Sn2STe3 (P3m1)

This crystal was derived from Mo2STe3 (P3m1; itself made from MoTe2 by substitution) by replacing Mo by Sn.

VASP relaxed the cell in rev-vdW-DF2, with PBE PAW potentials (S, Sn_d, Te), a 450 eV cutoff, Gaussian smearing of 0.1 eV.

Computing times, on virtual CPUs of a shared server
Method | k-points | One run
rev-vdW-DF2 (VASP) | 12×12×3 | 3.6 min on 1 CPU
r2SCAN+rVV10 (VASP) | 12×12×3 | 6.8 min on 2 CPUs
One run is the wall time to compute the 6-atom cell from scratch, at fixed geometry with those k-points, plus any analysis of its bands, orbitals and charges, which differs between methods.

The cell's proportions changed by 25% as it relaxed. A machine-learned potential finds that this structure, once disturbed, distorts and gains at least 78 meV per atom. The density of states is a broadened average over interpolated bands, and can be 20% or more from the value at the Fermi level itself. The formation energy's elemental references include the S8 molecule.

The crystal is trigonal (P3m1). Its primitive cell in fractional coordinates:
a, b, c = 4.029, 4.029, 12.79 Å; α, β, γ = 90°, 90°, 120°
S 0 0 0.8782
Sn 0 0 0.2422
Sn 0.3333 0.6667 0.7699
Te 0 0 0.5849
Te 0.3333 0.6667 0.1026
Te 0.3333 0.6667 0.4223

Property | rev-vdW-DF2
Formation energy (eV/atom) | −0.098
Volume per atom (Å³) | 29.97
Density of states at E_F (states/eV per atom) | 0.53

It has no band gap in rev-vdW-DF2, and the states at the Fermi level are mainly Te p.